Relaxed structures: Mn3Fe4

In Mn3Fe4, every Mn atom was replaced by Ti, V, Ni or Pt. Each began in the structure of Mn3Fe4, and the atoms and the lattice relaxed within its symmetry.

Mn3Fe4 (I4/mmm), spin-polarized, relaxed in PBEsol (VASP):
{"group": "I4/mmm", "cell": {"a": 2.763, "c": 19.637}, "sites": [["Fe", "4e", 0, 0, 0.1422], ["Fe", "4e", 0, 0, 0.429], ["Mn", "2a", 0, 0, 0], ["Mn", "4e", 0, 0, 0.2841]]}

Ni3Fe4 (I4/mmm), spin-polarized, unstable to distortion according to a learned potential, relaxed in PBEsol (VASP):
{"group": "I4/mmm", "cell": {"a": 2.853, "c": 18.904}, "sites": [["Fe", "4e", 0, 0, 0.1459], ["Fe", "4e", 0, 0, 0.4272], ["Ni", "2a", 0, 0, 0], ["Ni", "4e", 0, 0, 0.2862]]}

Pt3Fe4 (I4/mmm), spin-polarized, relaxed in PBEsol (VASP):
{"group": "I4/mmm", "cell": {"a": 2.842, "c": 22.713}, "sites": [["Fe", "4e", 0, 0, 0.1344], ["Fe", "4e", 0, 0, 0.4262], ["Pt", "2a", 0, 0, 0], ["Pt", "4e", 0, 0, 0.2944]]}

Ti3Fe4 (I4/mmm), held on the lattice of Mn3Fe4, spin-polarized, relaxed in PBEsol (VASP):
{"group": "I4/mmm", "cell": {"a": 2.763, "c": 19.637}, "sites": [["Fe", "4e", 0, 0, 0.1399], ["Fe", "4e", 0, 0, 0.429], ["Ti", "2a", 0, 0, 0], ["Ti", "4e", 0, 0, 0.2914]]}
